Relaxed structures: Ir4HgGa3

In Ir4HgGa3, every Ga atom was replaced by Al, In or Tl. Each began in the structure of Ir4HgGa3, and the atoms and the lattice relaxed within its symmetry.

Ir4HgGa3 (P4/mmm), relaxed in vdW-DF-cx (VASP):
{"group": "P4/mmm", "cell": {"a": 4.197, "c": 6.686}, "sites": [["Ga", "1b", 0, 0, 0.5], ["Ga", "1c", 0.5, 0.5, 0], ["Ga", "1d", 0.5, 0.5, 0.5], ["Hg", "1a", 0, 0, 0], ["Ir", "4i", 0, 0.5, 0.2727]]}

Ir4HgGa3 (P4/mmm), relaxed in SCAN+rVV10 (VASP):
{"group": "P4/mmm", "cell": {"a": 4.142, "c": 6.666}, "sites": [["Ga", "1b", 0, 0, 0.5], ["Ga", "1c", 0.5, 0.5, 0], ["Ga", "1d", 0.5, 0.5, 0.5], ["Hg", "1a", 0, 0, 0], ["Ir", "4i", 0, 0.5, 0.2737]]}

Ir4HgAl3 (P4/mmm), relaxed in PBEsol (Quantum ESPRESSO):
{"group": "P4/mmm", "cell": {"a": 4.234, "c": 6.386}, "sites": [["Al", "1b", 0, 0, 0.5], ["Al", "1c", 0.5, 0.5, 0], ["Al", "1d", 0.5, 0.5, 0.5], ["Hg", "1a", 0, 0, 0], ["Ir", "4i", 0, 0.5, 0.2697]]}

Ir4HgAl3 (P4/mmm), relaxed in SCAN+rVV10 (VASP):
{"group": "P4/mmm", "cell": {"a": 4.223, "c": 6.279}, "sites": [["Al", "1b", 0, 0, 0.5], ["Al", "1c", 0.5, 0.5, 0], ["Al", "1d", 0.5, 0.5, 0.5], ["Hg", "1a", 0, 0, 0], ["Ir", "4i", 0, 0.5, 0.2701]]}

Ir4HgIn3 (P4/mmm), relaxed in PBEsol (Quantum ESPRESSO):
{"group": "P4/mmm", "cell": {"a": 4.53, "c": 6.435}, "sites": [["Hg", "1a", 0, 0, 0], ["In", "1b", 0, 0, 0.5], ["In", "1c", 0.5, 0.5, 0], ["In", "1d", 0.5, 0.5, 0.5], ["Ir", "4i", 0, 0.5, 0.2546]]}

Ir4HgIn3 (P4/mmm), relaxed in SCAN+rVV10 (VASP):
{"group": "P4/mmm", "cell": {"a": 4.522, "c": 6.419}, "sites": [["Hg", "1a", 0, 0, 0], ["In", "1b", 0, 0, 0.5], ["In", "1c", 0.5, 0.5, 0], ["In", "1d", 0.5, 0.5, 0.5], ["Ir", "4i", 0, 0.5, 0.2555]]}

Ir4HgTl3 (P4/mmm), relaxed in PBEsol (Quantum ESPRESSO):
{"group": "P4/mmm", "cell": {"a": 4.381, "c": 7.201}, "sites": [["Hg", "1a", 0, 0, 0], ["Ir", "4i", 0, 0.5, 0.2504], ["Tl", "1b", 0, 0, 0.5], ["Tl", "1c", 0.5, 0.5, 0], ["Tl", "1d", 0.5, 0.5, 0.5]]}

Ir4HgTl3 (P4/mmm), relaxed in vdW-DF-cx (VASP):
{"group": "P4/mmm", "cell": {"a": 4.396, "c": 7.249}, "sites": [["Hg", "1a", 0, 0, 0], ["Ir", "4i", 0, 0.5, 0.251], ["Tl", "1b", 0, 0, 0.5], ["Tl", "1c", 0.5, 0.5, 0], ["Tl", "1d", 0.5, 0.5, 0.5]]}

Ir4HgTl3 (P4/mmm), relaxed in SCAN+rVV10 (VASP):
{"group": "P4/mmm", "cell": {"a": 4.308, "c": 7.402}, "sites": [["Hg", "1a", 0, 0, 0], ["Ir", "4i", 0, 0.5, 0.251], ["Tl", "1b", 0, 0, 0.5], ["Tl", "1c", 0.5, 0.5, 0], ["Tl", "1d", 0.5, 0.5, 0.5]]}

Ir4HgAl3 (P4/mmm), held on the lattice of Ir4HgGa3, relaxed in r2SCAN (VASP):
{"group": "P4/mmm", "cell": {"a": 4.208, "c": 6.689}, "sites": [["Al", "1b", 0, 0, 0.5], ["Al", "1c", 0.5, 0.5, 0], ["Al", "1d", 0.5, 0.5, 0.5], ["Hg", "1a", 0, 0, 0], ["Ir", "4i", 0, 0.5, 0.2743]]}

Ir4HgAl3 (P4/mmm), held on the lattice of Ir4HgGa3, relaxed in PBEsol (Quantum ESPRESSO):
{"group": "P4/mmm", "cell": {"a": 4.181, "c": 6.659}, "sites": [["Al", "1b", 0, 0, 0.5], ["Al", "1c", 0.5, 0.5, 0], ["Al", "1d", 0.5, 0.5, 0.5], ["Hg", "1a", 0, 0, 0], ["Ir", "4i", 0, 0.5, 0.2725]]}

Ir4HgAl3 (P4/mmm), held on the lattice of Ir4HgGa3, relaxed in SCAN+rVV10 (VASP):
{"group": "P4/mmm", "cell": {"a": 4.142, "c": 6.666}, "sites": [["Al", "1b", 0, 0, 0.5], ["Al", "1c", 0.5, 0.5, 0], ["Al", "1d", 0.5, 0.5, 0.5], ["Hg", "1a", 0, 0, 0], ["Ir", "4i", 0, 0.5, 0.2745]]}
